Relaxed structures: MgAcGeBr

In MgAcGeBr, every Ge atom was replaced by Si or Sn. Each began in the structure of MgAcGeBr, and the atoms and the lattice relaxed within its symmetry.

MgAcGeBr (R-3m), relaxed in vdW-DF2 (VASP):
{"group": "R-3m", "cell": {"a": 4.673, "c": 41.998}, "sites": [["Ac", "6c", 0, 0, 0.0861], ["Br", "6c", 0, 0, 0.2018], ["Ge", "6c", 0, 0, 0.3779], ["Mg", "6c", 0, 0, 0.3109]]}

MgAcSiBr (R-3m), relaxed in rVV10 (our DFT code):
{"group": "R-3m", "cell": {"a": 4.567, "c": 40.762}, "sites": [["Ac", "6c", 0, 0, 0.087], ["Br", "6c", 0, 0, 0.2003], ["Mg", "6c", 0, 0, 0.3104], ["Si", "6c", 0, 0, 0.3784]]}

MgAcSiBr (R-3m), relaxed in vdW-DF2 (VASP):
{"group": "R-3m", "cell": {"a": 4.624, "c": 42.095}, "sites": [["Ac", "6c", 0, 0, 0.0851], ["Br", "6c", 0, 0, 0.2022], ["Mg", "6c", 0, 0, 0.3111], ["Si", "6c", 0, 0, 0.3771]]}

MgAcSiBr (R-3m), relaxed in HSE06+D3(BJ) (our DFT code):
{"group": "R-3m", "cell": {"a": 4.485, "c": 40.151}, "sites": [["Ac", "6c", 0, 0, 0.0869], ["Br", "6c", 0, 0, 0.2007], ["Mg", "6c", 0, 0, 0.3106], ["Si", "6c", 0, 0, 0.3783]]}

MgAcSnBr (R-3m), relaxed in rVV10 (our DFT code):
{"group": "R-3m", "cell": {"a": 4.889, "c": 38.637}, "sites": [["Ac", "6c", 0, 0, 0.0973], ["Br", "6c", 0, 0, 0.1945], ["Mg", "6c", 0, 0, 0.3071], ["Sn", "6c", 0, 0, 0.3839]]}

MgAcSnBr (R-3m), relaxed in vdW-DF2 (VASP):
{"group": "R-3m", "cell": {"a": 4.91, "c": 41.386}, "sites": [["Ac", "6c", 0, 0, 0.0928], ["Br", "6c", 0, 0, 0.1985], ["Mg", "6c", 0, 0, 0.3087], ["Sn", "6c", 0, 0, 0.3811]]}

MgAcSnBr (R-3m), relaxed in HSE06+D3(BJ) (our DFT code):
{"group": "R-3m", "cell": {"a": 4.776, "c": 37.947}, "sites": [["Ac", "6c", 0, 0, 0.0971], ["Br", "6c", 0, 0, 0.1947], ["Mg", "6c", 0, 0, 0.3074], ["Sn", "6c", 0, 0, 0.3836]]}

MgAcSiBr (R-3m), held on the lattice of MgAcGeBr, relaxed in r2SCAN+D3(BJ) (our DFT code):
{"group": "R-3m", "cell": {"a": 4.553, "c": 40.99}, "sites": [["Ac", "6c", 0, 0, 0.086], ["Br", "6c", 0, 0, 0.2022], ["Mg", "6c", 0, 0, 0.3109], ["Si", "6c", 0, 0, 0.3779]]}

MgAcSiBr (R-3m), held on the lattice of MgAcGeBr, relaxed in rVV10 (our DFT code):
{"group": "R-3m", "cell": {"a": 4.61, "c": 40.593}, "sites": [["Ac", "6c", 0, 0, 0.0871], ["Br", "6c", 0, 0, 0.2006], ["Mg", "6c", 0, 0, 0.3104], ["Si", "6c", 0, 0, 0.3786]]}

MgAcSiBr (R-3m), held on the lattice of MgAcGeBr, relaxed in vdW-DF2 (VASP):
{"group": "R-3m", "cell": {"a": 4.672, "c": 42.007}, "sites": [["Ac", "6c", 0, 0, 0.085], ["Br", "6c", 0, 0, 0.2027], ["Mg", "6c", 0, 0, 0.3111], ["Si", "6c", 0, 0, 0.3773]]}

MgAcSiBr (R-3m), held on the lattice of MgAcGeBr, relaxed in HSE06+D3(BJ) (our DFT code):
{"group": "R-3m", "cell": {"a": 4.511, "c": 40.025}, "sites": [["Ac", "6c", 0, 0, 0.087], ["Br", "6c", 0, 0, 0.2009], ["Mg", "6c", 0, 0, 0.3106], ["Si", "6c", 0, 0, 0.3785]]}
